Crystal record: VCdI4 (C2/m)

The starting structure is a calculated one from the Alexandria database (agm005741062).

Our DFT code relaxed the cell in r2SCAN+D3(BJ), with our DFT code's soft PAW datasets, plane waves to 500 eV, Gaussian smearing of 0.1 eV. A copy was also relaxed with the hybrid HSE06+D3(BJ) (our DFT code) and rVV10 (our DFT code).

Computing times, on virtual CPUs of a shared AMD EPYC server
Method | k-points | One run
r2SCAN+D3(BJ) (our DFT code) | 9×6×9 | 3.7 min on 4 CPUs
rVV10 (our DFT code) | 9×6×9 | 98 s on 2 CPUs
r2SCAN (our DFT code) | 9×6×9 | 2 min on 2 CPUs
HSE06+D3(BJ) (our DFT code) | 9×6×9 | 1.7 min on 16 CPUs
PBEsol+DMFT (w2dynamics) | 8×6×8 | not given
One run is the wall time to compute the 6-atom cell from scratch, at fixed geometry with those k-points, plus any analysis of its bands, orbitals and charges, which differs between methods. DMFT's k-points and times are for primitive cells, which can have fewer atoms, and one run covers its bands and all the iterations of its loop.

Spin-orbit coupling is left out of the properties listed below, though the crystal holds I. The formation energy's elemental references include the I2 molecule. HSE06+D3(BJ) (our DFT code): In tests on layered crystals, this functional made a layer's own lattice about 1% too small, and put the layers about 3% too close. Bulk VCdI4 was computed with parallel spins. At its relaxed geometry under rVV10, the lower of two antiparallel starts ends within 15 meV per magnetic atom, so the true order is left open.

data_VCdI4
_symmetry_space_group_name_H-M 'C2/m'
_symmetry_Int_Tables_number 12
_cell_length_a 15.413
_cell_length_b 4.163
_cell_length_c 7.265
_cell_angle_alpha 90
_cell_angle_beta 117.9
_cell_angle_gamma 90
loop_
_atom_site_label
_atom_site_fract_x
_atom_site_fract_y
_atom_site_fract_z
V1 0 0.5 0.5
Cd1 0 0 0
I1 0.1194 0 0.7732
I2 0.6226 0 0.3026

Band gap (eV): r2SCAN+D3(BJ) gives 1.31, HSE06+D3(BJ) gives 2.31, rVV10 gives 0.35
Formation energy (eV/atom): r2SCAN+D3(BJ) gives −1.014, HSE06+D3(BJ) gives −1.183, rVV10 gives −0.856
Spin moment per atom (μB): r2SCAN+D3(BJ) gives 0.50, HSE06+D3(BJ) gives 0.50, rVV10 gives 0.50
Volume per atom (Å³): r2SCAN+D3(BJ) gives 34.33, HSE06+D3(BJ) gives 32.26, rVV10 gives 34.53

In r2SCAN+D3(BJ) the valence edge is mainly V d; the conduction edge is mainly Cd s and I p. VdW-DF2 in the program VASP disagrees on the volume per atom, giving 38.37 Å³. Dynamical mean-field theory (PBEsol+DMFT in w2dynamics; U = 5.8 eV and J = 0.64 eV on V d; a static U of 3 eV on I p) describes the paramagnet at 600 K. Such results depend on U and J, and a gap is typically 0.6 eV off. The paramagnet is an insulator, whose states are 83% V d just below the gap and 56% just above. It has a gap of about 2.1 eV and unscreened d moments of up to 3.0 μB.

At 0 K, r2SCAN+D3(BJ) finds no imaginary vibration at the zone centre.